Relaxed structures: PtNiCu2

In PtNiCu2, a fraction x of the Cu atoms was replaced by Ru. Every composition used one cell of 8 atoms with 4 of these sites, and the atoms and the lattice relaxed.

PtNiCu2 (P4/mmm), relaxed in vdW-DF3-opt1 (Quantum ESPRESSO):
{"group": "P4/mmm", "cell": {"a": 3.634, "c": 3.681}, "sites": [["Cu", "2e", 0, 0.5, 0.5], ["Ni", "1a", 0, 0, 0], ["Pt", "1c", 0.5, 0.5, 0]]}

PtNiCu2 (P4/mmm), relaxed in HSE06 (our DFT code):
{"group": "P4/mmm", "cell": {"a": 3.642, "c": 3.753}, "sites": [["Cu", "2e", 0, 0.5, 0.5], ["Ni", "1a", 0, 0, 0], ["Pt", "1c", 0.5, 0.5, 0]]}

PtNiCu2 (P4/mmm), relaxed in HSEsol (our DFT code):
{"group": "P4/mmm", "cell": {"a": 3.604, "c": 3.706}, "sites": [["Cu", "2e", 0, 0.5, 0.5], ["Ni", "1a", 0, 0, 0], ["Pt", "1c", 0.5, 0.5, 0]]}

PtNiCu2 (P4/mmm), relaxed in vdW-DF-cx (SIESTA):
{"group": "P4/mmm", "cell": {"a": 3.646, "c": 3.688}, "sites": [["Cu", "2e", 0, 0.5, 0.5], ["Ni", "1a", 0, 0, 0], ["Pt", "1c", 0.5, 0.5, 0]]}

Pt2Ni2Cu3Ru (Fmmm), relaxed in PBEsol (our DFT code):
{"group": "Fmmm", "cell": {"a": 7.176, "b": 7.415, "c": 7.441}, "sites": [["Cu", "4a", 0, 0, 0], ["Cu", "8e", 0.25, 0.25, 0], ["Ni", "8d", 0.25, 0, 0.25], ["Pt", "8c", 0, 0.25, 0.25], ["Ru", "4b", 0, 0, 0.5]]}

Pt2Ni2Cu3Ru (Fmmm), relaxed in HSE06 (our DFT code):
{"group": "Fmmm", "cell": {"a": 7.208, "b": 7.422, "c": 7.533}, "sites": [["Cu", "4a", 0, 0, 0], ["Cu", "8e", 0.25, 0.25, 0], ["Ni", "8d", 0.25, 0, 0.25], ["Pt", "8c", 0, 0.25, 0.25], ["Ru", "4b", 0, 0, 0.5]]}

PtNiCuRu (Pmmm), relaxed in r2SCAN (our DFT code):
{"group": "Pmmm", "cell": {"a": 3.503, "b": 3.801, "c": 3.838}, "sites": [["Cu", "1g", 0, 0.5, 0.5], ["Ni", "1a", 0, 0, 0], ["Pt", "1f", 0.5, 0.5, 0], ["Ru", "1d", 0.5, 0, 0.5]]}

PtNiCuRu (Pmmm), relaxed in PBEsol (our DFT code):
{"group": "Pmmm", "cell": {"a": 3.527, "b": 3.775, "c": 3.79}, "sites": [["Cu", "1g", 0, 0.5, 0.5], ["Ni", "1a", 0, 0, 0], ["Pt", "1f", 0.5, 0.5, 0], ["Ru", "1d", 0.5, 0, 0.5]]}

PtNiCuRu (Pmmm), relaxed in vdW-DF3-opt1 (Quantum ESPRESSO):
{"group": "Pmmm", "cell": {"a": 3.522, "b": 3.792, "c": 3.81}, "sites": [["Cu", "1g", 0, 0.5, 0.5], ["Ni", "1a", 0, 0, 0], ["Pt", "1f", 0.5, 0.5, 0], ["Ru", "1d", 0.5, 0, 0.5]]}

PtNiCuRu (Pmmm), relaxed in LDA (VASP):
{"group": "Pmmm", "cell": {"a": 3.495, "b": 3.752, "c": 3.768}, "sites": [["Cu", "1g", 0, 0.5, 0.5], ["Ni", "1a", 0, 0, 0], ["Pt", "1f", 0.5, 0.5, 0], ["Ru", "1d", 0.5, 0, 0.5]]}

PtNiCuRu (Pmmm), relaxed in HSE06 (our DFT code):
{"group": "Pmmm", "cell": {"a": 3.453, "b": 3.781, "c": 3.904}, "sites": [["Cu", "1g", 0, 0.5, 0.5], ["Ni", "1a", 0, 0, 0], ["Pt", "1f", 0.5, 0.5, 0], ["Ru", "1d", 0.5, 0, 0.5]]}

PtNiCuRu (Pmmm), relaxed in HSEsol (our DFT code):
{"group": "Pmmm", "cell": {"a": 3.401, "b": 3.762, "c": 3.873}, "sites": [["Cu", "1g", 0, 0.5, 0.5], ["Ni", "1a", 0, 0, 0], ["Pt", "1f", 0.5, 0.5, 0], ["Ru", "1d", 0.5, 0, 0.5]]}

PtNiCuRu (Pmmm), relaxed in vdW-DF-cx (SIESTA):
{"group": "Pmmm", "cell": {"a": 3.556, "b": 3.783, "c": 3.796}, "sites": [["Cu", "1g", 0, 0.5, 0.5], ["Ni", "1a", 0, 0, 0], ["Pt", "1d", 0.5, 0, 0.5], ["Ru", "1f", 0.5, 0.5, 0]]}

Pt2Ni2CuRu3 (Fmmm), relaxed in HSE06 (our DFT code):
{"group": "Fmmm", "cell": {"a": 7.218, "b": 7.315, "c": 7.85}, "sites": [["Cu", "4a", 0, 0, 0], ["Ni", "8c", 0, 0.25, 0.25], ["Pt", "8d", 0.25, 0, 0.25], ["Ru", "4b", 0, 0, 0.5], ["Ru", "8e", 0.25, 0.25, 0]]}

PtNiRu2 (P4/mmm), relaxed in r2SCAN (our DFT code):
{"group": "P4/mmm", "cell": {"a": 3.722, "c": 3.837}, "sites": [["Ni", "1a", 0, 0, 0], ["Pt", "1c", 0.5, 0.5, 0], ["Ru", "2e", 0, 0.5, 0.5]]}

PtNiRu2 (P4/mmm), relaxed in vdW-DF3-opt1 (Quantum ESPRESSO):
{"group": "P4/mmm", "cell": {"a": 3.721, "c": 3.826}, "sites": [["Ni", "1a", 0, 0, 0], ["Pt", "1c", 0.5, 0.5, 0], ["Ru", "2e", 0, 0.5, 0.5]]}

PtNiRu2 (P4/mmm), relaxed in HSE06 (our DFT code):
{"group": "P4/mmm", "cell": {"a": 3.696, "c": 3.837}, "sites": [["Ni", "1a", 0, 0, 0], ["Pt", "1c", 0.5, 0.5, 0], ["Ru", "2e", 0, 0.5, 0.5]]}

PtNiRu2 (P4/mmm), relaxed in HSEsol (our DFT code):
{"group": "P4/mmm", "cell": {"a": 3.668, "c": 3.808}, "sites": [["Ni", "1a", 0, 0, 0], ["Pt", "1c", 0.5, 0.5, 0], ["Ru", "2e", 0, 0.5, 0.5]]}

PtNiRu2 (P4/mmm), relaxed in vdW-DF-cx (SIESTA):
{"group": "P4/mmm", "cell": {"a": 3.718, "c": 3.837}, "sites": [["Ni", "1a", 0, 0, 0], ["Pt", "1c", 0.5, 0.5, 0], ["Ru", "2e", 0, 0.5, 0.5]]}
